Relaxed structures: ThTi2O6

The amount of In in ThTi2O6 was varied, by putting it in place of one Ti atom in cells of 36 and 18 atoms. In each cell the atoms and the lattice relaxed.

In substituting for Ti in ThTi2O6 (C2/c), 12.5% In, spin-polarized, relaxed in r2SCAN:
36
Lattice="3.1756 -4.3271 4.7456 3.2143 4.3218 4.715 -7.6799 -4.3758 4.7864" pbc="T T T"
O 0.33 -2.213 2.496
Ti 1.658 -0.709 2.646
O 0.029 0.368 3.081
Th -1.686 -1.661 3.571
O 1.74 -0.769 4.568
O 1.726 2.08 4.56
O -0.771 -3.551 4.718
O -3.684 -2.297 4.663
Ti 0.538 0.693 5.006
Ti -4.854 -3.675 5.099
O -6.52 -4.732 5.503
O -1.055 -0.377 5.472
Th 2.607 -2.696 5.899
O 0.98 -4.744 6.331
In -0.795 -3.671 6.817
O 0.631 0.805 6.94
O -4.798 -3.626 7.014
O 0.684 -2.024 6.978
O 3.526 -0.789 7.216
O -1.958 -2.077 7.345
O -2.054 -5.289 7.385
Ti -0.5 -0.684 7.43
O -2.166 0.367 7.866
Th -3.951 -1.69 8.349
O 5.245 0.327 8.715
O -0.191 -4.077 8.843
Ti 3.57 -0.742 9.101
Ti -1.877 -5.133 9.258
O -0.433 -0.783 9.36
O 2.395 -2.101 9.636
O -3.032 -6.498 9.739
O -3.039 -3.622 9.668
Th 0.39 -2.733 10.696
O -1.322 -4.729 11.179
Ti -2.947 -3.653 11.584
O -1.635 -2.157 11.718

In substituting for Ti in ThTi2O6 (C2/c), 12.5% In, spin-polarized, relaxed in PBEsol:
36
Lattice="3.1524 -4.2924 4.7355 3.1808 4.2852 4.7098 -7.6203 -4.3282 4.7854" pbc="T T T"
O 0.324 -2.197 2.485
Ti 1.648 -0.703 2.667
O 0.003 0.353 3.1
Th -1.669 -1.61 3.556
O 1.719 2.053 4.547
O 1.718 -0.782 4.578
O -0.752 -3.504 4.673
O -3.646 -2.271 4.661
Ti 0.532 0.69 5.029
Ti -4.822 -3.632 5.113
O -6.496 -4.67 5.524
O -1.081 -0.36 5.485
Th 2.582 -2.705 5.898
O 1.002 -4.689 6.303
In -0.806 -3.649 6.77
O 0.609 0.82 6.946
O -4.768 -3.568 7.024
O 0.68 -1.991 6.97
O 3.505 -0.8 7.191
O -1.957 -2.06 7.331
O -2.043 -5.265 7.367
Ti -0.519 -0.678 7.445
O -2.186 0.366 7.885
Th -3.915 -1.637 8.342
O 5.224 0.319 8.683
O -0.178 -4.04 8.813
Ti 3.549 -0.734 9.073
Ti -1.855 -5.079 9.233
O -0.45 -0.788 9.367
O -3.011 -3.566 9.644
O 2.368 -2.078 9.631
O -3.014 -6.431 9.733
Th 0.379 -2.74 10.681
O -1.291 -4.671 11.149
Ti -2.929 -3.613 11.551
O -1.621 -2.124 11.706

In substituting for Ti in ThTi2O6 (C2/c), 25% In, spin-polarized, relaxed in r2SCAN:
18
Lattice="2.2448 0.1173 -4.7891 -5.5295 -4.4311 0.0932 -5.3935 4.2602 -0.0558" pbc="T T T"
O -4.652 2.137 -4.739
O -1.804 -2.03 -4.524
Ti -5.918 0.675 -4.452
O -7.484 -0.385 -4.042
Th -3.834 -2.729 -3.569
O 0.111 -0.413 -3.202
In -1.764 0.703 -2.722
O -5.797 -2.11 -2.531
O -5.808 0.758 -2.507
O -2.997 -0.97 -2.185
O -2.9 2.325 -2.201
Ti -6.989 -0.738 -2.025
O -8.535 0.421 -1.617
Th -4.886 2.584 -1.208
O -1.119 0.212 -0.738
Ti -2.894 -0.815 -0.354
O -6.876 -0.81 -0.115
O -3.957 0.702 -0.031

In substituting for Ti in ThTi2O6 (C2/c), 25% In, spin-polarized, relaxed in PBEsol:
18
Lattice="2.2408 0.0375 -4.7848 -5.428 -4.362 0.0639 -5.3692 4.2883 0.0228" pbc="T T T"
O -1.736 -2.087 -4.511
Ti -5.77 0.676 -4.403
O -7.409 -0.37 -3.958
Th -3.763 -2.751 -3.534
O 0.076 -0.382 -3.16
In -1.735 0.686 -2.724
O -5.688 -2.031 -2.464
O -5.711 0.79 -2.475
O -2.952 -0.977 -2.163
O -2.892 2.305 -2.227
Ti -6.858 -0.685 -1.993
O -8.524 0.377 -1.549
Th -4.846 2.686 -1.14
O -1.102 0.245 -0.691
Ti -2.809 -0.798 -0.312
O -6.816 -0.809 -0.072
O -6.821 1.999 -0.072
O -3.891 0.764 -0.05
